Relaxed structures: InNaSe

In InNaSe, every Na atom was replaced by Li, Ag or Au. Each began in the structure of InNaSe, and the atoms and the lattice relaxed within its symmetry.

InNaSe (P4/mmm), unstable to distortion according to a learned potential, relaxed in PBE (GPAW):
{"group": "P4/mmm", "cell": {"a": 4.146, "c": 5.533}, "sites": [["In", "1a", 0, 0, 0], ["Na", "1d", 0.5, 0.5, 0.5], ["Se", "1b", 0, 0, 0.5]]}

InAgSe (P4/mmm), held on the lattice of InNaSe, relaxed in PBE (GPAW):
{"group": "P4/mmm", "cell": {"a": 4.146, "c": 5.534}, "sites": [["Ag", "1d", 0.5, 0.5, 0.5], ["In", "1a", 0, 0, 0], ["Se", "1b", 0, 0, 0.5]]}
